Relaxed structures: HfTi2C3

The amount of W in HfTi2C3 was varied, by putting it in place of one Ti atom in cells of 24 and 12 atoms. In each cell the atoms and the lattice relaxed.

W substituting for Ti in HfTi2C3 (P-3m1), 12.5% W, relaxed in r2SCAN (VASP):
{"group": "P3m1", "cell": {"a": 6.282, "c": 7.671}, "sites": [["C", "1a", 0, 0, 0.323], ["C", "1b", "1/3", "2/3", 0.9999], ["C", "1c", "2/3", "1/3", 0.6775], ["C", "3d", 0.0003, 0.5002, 0.3223], ["C", "3d", 0.1655, 0.3311, 0.6788], ["C", "3d", 0.3305, 0.1653, 0.9987], ["Hf", "1b", "1/3", "2/3", 0.5014], ["Hf", "3d", 0.3341, 0.167, 0.4983], ["Ti", "1c", "2/3", "1/3", 0.159], ["Ti", "3d", 0.0001, 0.5, 0.8392], ["Ti", "3d", 0.1674, 0.3348, 0.162], ["W", "1a", 0, 0, 0.841]]}

W substituting for Ti in HfTi2C3 (P-3m1), 12.5% W, relaxed in PBE (GPAW):
{"group": "P3m1", "cell": {"a": 6.299, "c": 7.69}, "sites": [["C", "1a", 0, 0, 0.3215], ["C", "1b", "1/3", "2/3", 0.9998], ["C", "1c", "2/3", "1/3", 0.679], ["C", "3d", 0.0003, 0.5002, 0.3209], ["C", "3d", 0.1655, 0.3311, 0.6801], ["C", "3d", 0.3307, 0.1653, 0.9988], ["Hf", "1b", "1/3", "2/3", 0.5014], ["Hf", "3d", 0.334, 0.167, 0.4984], ["Ti", "1c", "2/3", "1/3", 0.1587], ["Ti", "3d", 0, 0.5, 0.8397], ["Ti", "3d", 0.1673, 0.3347, 0.1616], ["W", "1a", 0, 0, 0.8413]]}

W substituting for Ti in HfTi2C3 (P-3m1), 25% W, relaxed in r2SCAN (VASP):
12
Lattice="3.1397 0 0 -1.5699 2.7191 0 0 0 15.3826" pbc="T T T"
C 0 0 0.004
Ti 1.57 0.906 1.22
C 0 1.813 2.492
Hf 0 0 3.818
C 1.57 0.906 5.221
W 0 1.813 6.463
C 0 0 7.688
Ti 1.57 0.906 8.938
C 0 1.813 10.167
Hf 0 0 11.548
C 1.57 0.906 12.9
Ti 0 1.813 14.145

W substituting for Ti in HfTi2C3 (P-3m1), 25% W, relaxed in PBE (GPAW):
12
Lattice="3.1481 0 0 -1.5741 2.7263 0 0 0 15.4258" pbc="T T T"
C 0 0 0.003
Ti 1.574 0.909 1.22
C 0 1.818 2.485
Hf 0 0 3.827
C 1.574 0.909 5.245
W 0 1.818 6.485
C 0 0 7.711
Ti 1.574 0.909 8.961
C 0 1.818 10.187
Hf 0 0 11.581
C 1.574 0.909 12.948
Ti 0 1.818 14.188
